Relaxed structures: AgCuTeO

Films of AgCuTeO were cut with (100) or (101) faces. Each has the bulk's composition, and bare surfaces. Indices refer to the conventional cell of the ordered crystal (P4/nmm). The in-plane lattice was held at the bulk's, and all atoms relaxed.

The (100) surface of AgCuTeO (P4/nmm), 11.3 Å film, relaxed in r2SCAN (VASP):
24
Lattice="3.788 0 0 0 10.7779 0 0 0 22.3817" pbc="T T F"
Te 1.894 7.5 5.813
Cu 1.894 9.667 7.192
O 0 9.896 7.31
Ag 1.894 5.299 7.509
Ag 0 7.465 7.941
Cu 0 0.868 8.111
O 1.894 0.552 8.294
Te 0 3.413 8.387
Te 1.894 7.315 10.057
Cu 1.894 0.125 10.151
Ag 1.894 4.429 10.346
O 0 0.183 10.381
Ag 0 6.349 12.036
O 1.894 10.594 12.001
Cu 0 10.653 12.231
Te 0 3.463 12.324
Te 1.894 7.364 13.995
O 0 10.226 14.087
Cu 1.894 9.91 14.271
Ag 1.894 3.312 14.44
Ag 0 5.478 14.873
O 1.894 0.882 15.071
Cu 0 1.11 15.19
Te 0 3.278 16.569

The (100) surface of AgCuTeO (P4/nmm), 11.3 Å film, relaxed in PBEsol (VASP):
24
Lattice="3.7527 0 0 0 10.4902 0 0 0 22.3817" pbc="T T F"
Te 1.876 7.187 5.806
Cu 1.876 9.353 7.143
O 0 9.617 7.237
Ag 1.876 5.13 7.612
Ag 0 7.251 7.925
Cu 0 0.844 8.102
O 1.876 0.51 8.279
Te 0 3.324 8.544
Te 1.876 7.192 10.034
Cu 1.876 0.07 10.133
O 0 0.21 10.388
Ag 1.876 4.371 10.443
Ag 0 6.119 11.938
O 1.876 10.28 11.993
Cu 0 10.42 12.249
Te 0 3.298 12.347
Te 1.876 7.166 13.838
O 0 9.98 14.103
Cu 1.876 9.647 14.28
Ag 1.876 3.239 14.457
Ag 0 5.36 14.769
O 1.876 0.873 15.145
Cu 0 1.137 15.239
Te 0 3.304 16.576
